Relaxed structures: RuAl2

In RuAl2, one Al atom in 32 was replaced by P or Te. All runs used one cell of 48 atoms, in which the atoms and the lattice relaxed.

RuAl2 (Fddd), relaxed in r2SCAN0:
{"group": "Fddd", "origin": 2, "cell": {"a": 4.674, "b": 7.916, "c": 8.722}, "sites": [["Al", "16f", 0.125, 0.2965, 0.125], ["Ru", "8b", 0.125, 0.125, 0.625]]}

P substituting for Al in RuAl2 (Fddd), 1 in 32, relaxed in r2SCAN:
48
Lattice="4.6975 -7.9802 0.0009 -4.6975 -7.9802 -0.0009 4.6959 0 -8.7829" pbc="T T T"
Al 4.711 -14.612 -8.764
Ru 4.709 -11.988 -8.775
Al 2.348 -10.609 -8.781
Ru 7.054 -7.974 -8.78
Ru 4.697 -3.989 -8.776
Ru 2.301 -7.966 -8.7
Ru 3.557 -13.991 -6.585
Al 3.531 -11.35 -6.585
Ru 5.871 -9.981 -6.587
Ru 1.173 -9.906 -6.588
Al 3.529 -8.635 -6.564
Al 5.871 -7.364 -6.587
P 1.173 -7.346 -6.588
Ru 3.487 -6.011 -6.589
Al 1.173 -4.638 -6.588
Al 5.871 -4.623 -6.587
Al 3.513 -3.37 -6.589
Al 3.515 -0.655 -6.611
Ru 0.046 -7.966 -4.475
Al 2.342 -14.586 -4.392
Ru 2.347 -11.969 -4.398
Al -0.002 -10.609 -4.394
Al 4.704 -10.599 -4.39
Al 2.36 -9.37 -4.366
Ru 4.688 -7.974 -4.393
Al 2.333 -6.632 -4.41
Al 4.681 -5.358 -4.39
Al -0.013 -5.319 -4.37
Ru 2.335 -4.008 -4.399
Al 2.351 -1.361 -4.392
Ru 1.173 -13.966 -2.192
Al 1.174 -11.332 -2.196
Ru -1.175 -9.964 -2.196
Ru 3.523 -9.974 -2.195
Al 1.165 -8.601 -2.205
Al -1.175 -7.351 -2.196
Al 3.523 -7.34 -2.195
Ru 1.175 -5.986 -2.199
Al -1.175 -4.619 -2.196
Al 3.523 -4.61 -2.195
Al 1.174 -3.351 -2.195
Al 1.183 -0.621 -2.187
Al 2.342 -10.599 -0.001
Al -0.003 -9.342 0.001
Al 0.006 -6.606 0.001
Al 2.364 -5.358 0
Al -2.337 -5.319 -0.023
Al -0.012 -1.39 -0.026

P substituting for Al in RuAl2 (Fddd), 1 in 32, relaxed in PBEsol:
48
Lattice="4.6906 -7.9744 0.0018 -4.6906 -7.9744 -0.0018 4.6872 0 -8.7707" pbc="T T T"
Al 4.7 -14.601 -8.756
Ru 4.698 -11.979 -8.763
Al 2.342 -10.601 -8.769
Al 4.684 -9.336 -8.769
Ru 7.039 -7.969 -8.768
Al 4.692 -6.601 -8.769
Ru 4.689 -3.985 -8.763
Ru 2.294 -7.955 -8.684
Ru 3.559 -13.985 -6.574
Al 3.526 -11.341 -6.576
Ru 5.861 -9.975 -6.577
Ru 1.17 -9.891 -6.579
Al 3.523 -8.627 -6.552
Al 5.861 -7.359 -6.577
P 1.17 -7.341 -6.579
Ru 3.471 -6.011 -6.582
Al 1.17 -4.636 -6.579
Al 5.861 -4.615 -6.577
Al 3.505 -3.367 -6.58
Al 3.507 -0.653 -6.604
Ru 0.046 -7.955 -4.474
Al 2.339 -14.575 -4.387
Ru 2.342 -11.96 -4.393
Al -0.002 -10.601 -4.389
Al 4.696 -10.592 -4.383
Al 2.356 -9.36 -4.361
Ru 4.683 -7.969 -4.386
Al 2.33 -6.626 -4.4
Al 4.675 -5.356 -4.384
Al -0.011 -5.317 -4.366
Ru 2.333 -4.005 -4.393
Al 2.347 -1.362 -4.387
Ru 1.173 -13.958 -2.189
Al 1.171 -11.324 -2.194
Ru -1.174 -9.957 -2.194
Ru 3.517 -9.968 -2.192
Al 1.162 -8.596 -2.202
Al -1.174 -7.347 -2.194
Al 3.517 -7.339 -2.192
Ru 1.17 -5.983 -2.197
Al -1.174 -4.616 -2.194
Al 3.517 -4.609 -2.192
Al 1.172 -3.35 -2.191
Al 1.181 -0.622 -2.184
Al 2.338 -10.592 -0.001
Al 2.359 -5.356 0.001
Al -2.336 -5.317 -0.021
Al -0.013 -1.386 -0.024

P substituting for Al in RuAl2 (Fddd), 1 in 32, relaxed in r2SCAN+D3(BJ):
48
Lattice="4.6758 -7.9369 0.0009 -4.6758 -7.9369 -0.0009 4.6741 0 -8.7454" pbc="T T T"
Al 4.689 -14.534 -8.727
Ru 4.687 -11.922 -8.738
Al 2.337 -10.553 -8.744
Ru 2.291 -7.923 -8.665
Ru 7.021 -7.931 -8.743
Ru 4.676 -3.967 -8.739
Ru 3.541 -13.916 -6.557
Al 3.514 -11.287 -6.557
Ru 1.168 -9.853 -6.559
Ru 5.843 -9.927 -6.559
P 1.168 -7.305 -6.559
Al 5.843 -7.322 -6.559
Ru 3.471 -5.979 -6.561
Al 1.168 -4.614 -6.559
Al 5.843 -4.6 -6.559
Al 3.497 -3.35 -6.561
Al 3.499 -0.652 -6.582
Al 3.512 -8.589 -6.536
Ru 0.044 -7.923 -4.454
Al 2.331 -14.509 -4.373
Ru 2.335 -11.904 -4.38
Al -0.002 -10.553 -4.375
Al 4.682 -10.543 -4.371
Ru 4.666 -7.931 -4.374
Al 2.322 -6.597 -4.391
Al -0.013 -5.289 -4.351
Al 4.66 -5.328 -4.372
Ru 2.324 -3.985 -4.38
Al 2.34 -1.352 -4.373
Al 2.349 -9.318 -4.347
Ru 1.168 -13.89 -2.183
Al 1.169 -11.269 -2.187
Ru -1.169 -9.91 -2.187
Ru 3.506 -9.92 -2.186
Al 1.16 -8.556 -2.195
Al -1.169 -7.31 -2.187
Al 3.506 -7.299 -2.186
Ru 1.169 -5.953 -2.19
Al -1.169 -4.595 -2.187
Al 3.506 -4.586 -2.186
Al 1.168 -3.332 -2.186
Al 1.177 -0.619 -2.178
Al 2.331 -10.543 0
Al -0.003 -9.289 0.001
Al 0.006 -6.572 0
Al -2.326 -5.289 -0.023
Al 2.353 -5.328 0
Al -0.012 -1.381 -0.025

P substituting for Al in RuAl2 (Fddd), 1 in 32, relaxed in HSE06:
48
Lattice="4.6851 -7.9633 0.0004 -4.6851 -7.9633 -0.0004 4.6844 0 -8.7466" pbc="T T T"
Al 4.7 -14.575 -8.722
Ru 4.703 -11.961 -8.742
Al 2.34 -10.58 -8.745
Al 7.019 -10.575 -8.745
Ru 2.285 -7.953 -8.667
Ru 7.04 -7.958 -8.744
Ru 4.678 -3.981 -8.738
Ru 3.528 -13.956 -6.557
Al 3.524 -11.326 -6.562
Ru 5.856 -9.958 -6.56
Ru 1.171 -9.881 -6.56
Al 5.856 -7.352 -6.56
P 1.171 -7.335 -6.56
Ru 3.499 -5.993 -6.563
Al 1.171 -4.631 -6.56
Al 5.856 -4.608 -6.56
Al 3.502 -3.363 -6.557
Al 3.509 -0.644 -6.58
Al 3.517 -8.607 -6.54
Ru 0.057 -7.953 -4.453
Al 2.336 -14.553 -4.372
Ru 2.349 -11.944 -4.382
Al 0.002 -10.58 -4.375
Al 4.692 -10.575 -4.374
Al 2.355 -9.349 -4.35
Ru 4.672 -7.958 -4.375
Al 2.326 -6.611 -4.398
Al -0.01 -5.316 -4.353
Al 4.668 -5.349 -4.372
Ru 2.323 -3.998 -4.378
Al 2.346 -1.365 -4.373
Ru 1.171 -13.936 -2.184
Al 1.172 -11.313 -2.188
Ru 3.514 -9.955 -2.186
Ru -1.171 -9.95 -2.187
Al 1.162 -8.581 -2.196
Al -1.171 -7.347 -2.187
Al 3.514 -7.326 -2.186
Ru 1.172 -5.973 -2.189
Al -1.171 -4.612 -2.187
Al 3.514 -4.596 -2.186
Al 1.17 -3.35 -2.185
Al 1.18 -0.617 -2.177
Al -0.004 -9.328 0
Al 0.006 -6.589 -0.001
Al -2.333 -5.316 -0.021
Al 2.359 -5.349 -0.001
Al -0.013 -1.385 -0.023

Te substituting for Al in RuAl2 (Fddd), 1 in 32, spin-polarized, relaxed in r2SCAN:
48
Lattice="4.724 -8.0269 0 -4.724 -8.0269 0 4.7241 0 -8.8405" pbc="T T T"
Ru 3.462 -14.024 -6.666
Al 3.52 -11.423 -6.631
Ru 1.181 -10.043 -6.63
Ru 5.905 -10.018 -6.63
Al 3.625 -8.713 -6.636
Te 1.181 -7.359 -6.63
Al 5.905 -7.368 -6.63
Ru 3.624 -5.997 -6.595
Al 5.905 -4.663 -6.63
Al 1.181 -4.535 -6.63
Al 3.566 -3.396 -6.63
Al 3.461 -0.686 -6.624
Al 2.364 -14.693 -4.417
Ru 2.366 -12.044 -4.413
Al -0.003 -10.677 -4.409
Al 4.727 -10.668 -4.42
Al 2.377 -9.425 -4.396
Ru -0.02 -8.076 -4.373
Ru 4.703 -8.02 -4.421
Al -0.022 -5.37 -4.4
Al 4.749 -5.366 -4.41
Ru 2.343 -4.017 -4.417
Al 2.359 -1.381 -4.398
Al 2.411 -6.609 -4.344
Ru 1.177 -14.04 -2.222
Al 1.181 -11.401 -2.212
Ru -1.181 -10.05 -2.21
Ru 3.543 -10.038 -2.21
Al 1.178 -8.661 -2.207
Al -1.181 -7.386 -2.21
Al 3.543 -7.426 -2.21
Ru 1.185 -6.013 -2.199
Al 3.543 -4.651 -2.21
Al -1.181 -4.644 -2.21
Al 1.181 -3.374 -2.208
Al 1.184 -0.634 -2.213
Al -0.049 -14.636 -0.076
Ru 0.019 -12.044 -0.004
Al -2.359 -10.677 -0.011
Al 2.359 -10.668 0
Al 0.003 -9.408 -0.023
Ru -2.342 -8.076 -0.047
Ru 2.384 -8.02 0
Al -0.002 -6.666 -0.004
Al -2.34 -5.37 -0.02
Al 2.337 -5.366 -0.01
Ru -0.004 -4.017 -0.007
Al -0.015 -1.398 -0.025

Te substituting for Al in RuAl2 (Fddd), 1 in 32, spin-polarized, relaxed in PBEsol:
48
Lattice="4.7181 -8.0195 -0.0005 -4.7181 -8.0195 0.0005 4.719 0 -8.8272" pbc="T T T"
Ru 3.466 -14.019 -6.652
Al 3.517 -11.415 -6.621
Ru 1.18 -10.033 -6.62
Ru 5.898 -10.011 -6.621
Al 3.62 -8.708 -6.624
Te 1.18 -7.357 -6.62
Al 5.898 -7.367 -6.621
Ru 3.612 -6 -6.589
Al 5.898 -4.66 -6.621
Al 1.18 -4.535 -6.62
Al 3.562 -3.396 -6.62
Al 3.458 -0.689 -6.617
Al 2.358 -14.677 -4.409
Ru 2.361 -12.033 -4.407
Al -0.004 -10.665 -4.403
Al 4.719 -10.658 -4.414
Al 2.372 -9.415 -4.392
Ru -0.026 -8.064 -4.374
Ru 4.697 -8.012 -4.415
Al -0.021 -5.368 -4.396
Al 4.742 -5.361 -4.403
Ru 2.342 -4.015 -4.411
Al 2.354 -1.38 -4.392
Al 2.408 -6.602 -4.338
Ru 1.178 -14.026 -2.217
Al 1.18 -11.389 -2.209
Ru -1.179 -10.037 -2.207
Ru 3.539 -10.025 -2.207
Al 1.175 -8.65 -2.205
Al -1.179 -7.376 -2.207
Al 3.539 -7.419 -2.207
Ru 1.182 -6.006 -2.196
Al -1.179 -4.637 -2.207
Al 3.539 -4.643 -2.207
Al 1.18 -3.37 -2.205
Al 1.185 -0.63 -2.209
Al -0.049 -14.621 -0.076
Ru 0.018 -12.034 -0.003
Al -2.354 -10.665 -0.011
Al 2.358 -10.658 0
Al 0.005 -9.4 -0.021
Ru -2.332 -8.064 -0.039
Ru 2.381 -8.012 0
Al 0.001 -6.658 -0.005
Al -2.338 -5.368 -0.017
Al 2.336 -5.361 -0.011
Ru -0.001 -4.014 -0.007
Al -0.013 -1.395 -0.022

Te substituting for Al in RuAl2 (Fddd), 1 in 32, spin-polarized, relaxed in r2SCAN+D3(BJ):
48
Lattice="4.7019 -7.9834 0.0002 -4.7019 -7.9834 -0.0002 4.7014 0 -8.8019" pbc="T T T"
Ru 3.449 -13.95 -6.636
Al 3.504 -11.359 -6.602
Ru 1.175 -9.989 -6.602
Ru 5.877 -9.964 -6.601
Al 3.606 -8.667 -6.608
Te 1.175 -7.316 -6.602
Al 5.877 -7.328 -6.601
Ru 3.603 -5.966 -6.567
Al 5.877 -4.639 -6.601
Al 1.175 -4.513 -6.602
Al 3.548 -3.375 -6.601
Al 3.446 -0.683 -6.595
Al 2.353 -14.615 -4.398
Ru 2.354 -11.979 -4.394
Al -0.003 -10.621 -4.391
Al 4.704 -10.612 -4.401
Al 2.365 -9.372 -4.377
Ru -0.019 -8.032 -4.355
Ru 4.681 -7.977 -4.402
Al -0.022 -5.341 -4.381
Al 4.726 -5.337 -4.391
Ru 2.332 -3.996 -4.397
Al 2.347 -1.372 -4.379
Al 2.398 -6.576 -4.325
Ru 1.172 -13.964 -2.212
Al 1.176 -11.337 -2.202
Ru -1.176 -9.994 -2.201
Ru 3.526 -9.983 -2.2
Al 1.172 -8.615 -2.197
Al 3.526 -7.384 -2.2
Al -1.176 -7.343 -2.201
Ru 1.179 -5.98 -2.189
Al -1.176 -4.62 -2.201
Al 3.526 -4.627 -2.2
Al 1.175 -3.354 -2.199
Al 1.179 -0.632 -2.204
Al -0.048 -14.56 -0.076
Ru 0.019 -11.979 -0.004
Al -2.348 -10.621 -0.011
Al 2.349 -10.612 0
Al 0.004 -9.355 -0.022
Ru -2.333 -8.032 -0.046
Ru 2.372 -7.977 0.001
Al -0.002 -6.631 -0.003
Al -2.329 -5.341 -0.02
Al 2.327 -5.337 -0.009
Ru -0.003 -3.996 -0.007
Al -0.015 -1.388 -0.024
